CaYCr2O6 (Pmn21)

The starting structure is that of CaYMn2O6 (Pmn21), with Mn replaced by Cr.

Method
VASP relaxed the atoms and the lattice in PBE+U, with PBE PAW potentials (O, Ca_pv, Cr_pv, Y_sv), a 520 eV cutoff, Gaussian smearing of 0.05 eV, U = 3.7 eV on Cr d and 3×4×4 k-points along the computed cell's own vectors. r2SCAN was run once at that geometry, with no U, from the same starting spins. Its potential for Cr has the 3p shell in the core. The spins are collinear and spin–orbit coupling is left out, so no moment has an orbital part. An atom's moment is the part within a sphere round it, so the atoms' moments needn't add up to the cell's. In a test, such moments on V to Ni lay typically 0.2 to 0.4 μB from measured ordered moments. In a test, a search of spin orders like the one below ended with antiparallel spins for three in four known antiferromagnets, and with parallel ones for seven in eight ferromagnets.

Computing times, on virtual CPUs of a shared Intel Xeon server
Method | k-points | Work | Runs | Total CPU time
PBE+U (VASP) | 3×4×4 | 1 cell of 20 atoms, relaxed | 5 | 2.9 h
r2SCAN (VASP) | 3×4×4 | 1 cell of 20 atoms, fixed geometry | 1 | 30 min
A total includes any relaxation, mostly from another method's geometry, and further runs for band edges, spin states, other properties or references, whose cells and meshes can differ.

A machine-learned potential finds that the relaxed structure, once disturbed, distorts and gains about 6 meV per atom or more. In a metal, r2SCAN tends to overstate moments. The PBE+U formation energy is against the pure elements, each relaxed by the same method but with no U on Cr. It includes the fitted corrections of Wang et al. (2021) that the Materials Project uses: −0.687 eV for each O and −1.999 eV for each Cr. In a test on known compounds, such values lay typically 0.05 eV per atom from measured enthalpies, and over 0.18 in one case of ten. It doesn't show whether the crystal is stable against other compounds.

Structure
The crystal is orthorhombic (Pmn21). Its 20-atom cell in POSCAR format:
CaYCr2O6
1.0
7.5971 0 0
0 5.5297 0
0 0 5.3072
O Ca Cr Y
12 2 4 2
Direct
0.6978 0.554 0.8057
0.2981 0.0436 0.7043
0.2019 0.9564 0.2043
0.8022 0.446 0.3057
0.7981 0.9564 0.2043
0.1978 0.446 0.3057
0.3022 0.554 0.8057
0.7019 0.0436 0.7043
0.5 0.7203 0.3961
0.5 0.217 0.0892
0 0.783 0.5892
0 0.2797 0.8961
0.5 0.3028 0.5121
0 0.6972 0.0121
0.7501 0.2548 0.9996
0.2501 0.7452 0.4996
0.2499 0.2548 0.9996
0.7499 0.7452 0.4996
0.5 0.8172 0.9834
0 0.1828 0.4834

Spin moments in μB, in the same order of atoms:
PBE+U: −0.07 −0.04 −0.04 −0.07 −0.04 −0.07 −0.07 −0.04 −0.05 −0.05 −0.05 −0.05 0.00 0.00 2.61 2.61 2.61 2.61 0.01 0.01
r2SCAN: −0.03 0.00 0.00 −0.03 0.00 −0.03 −0.03 0.00 −0.01 −0.02 −0.02 −0.01 0.01 0.01 2.48 2.48 2.48 2.48 0.02 0.02

Results
Property | Method and value
Net spin moment of the 20-atom cell | PBE+U gives 10.00 μB, r2SCAN gives 9.99 μB
Formation energy | PBE+U gives −2.910 eV/atom
Volume | PBE+U gives 11.15 Å³ per atom

In PBE+U the state given has parallel spins, and no gap or one of under 0.1 eV. Its spins started with sizes of 4 μB on Cr. The crystal was first relaxed from a start with parallel spins, and two other patterns of signs were then tried at that geometry. The first state is the one given. The nearest other had antiparallel spins that cancel, and lay 9 meV per atom of Cr above it. So small a difference leaves the true order open. The relaxation kept the symmetry of the atoms and their starting spins. Any distortions of under 0.02 Å were then averaged out.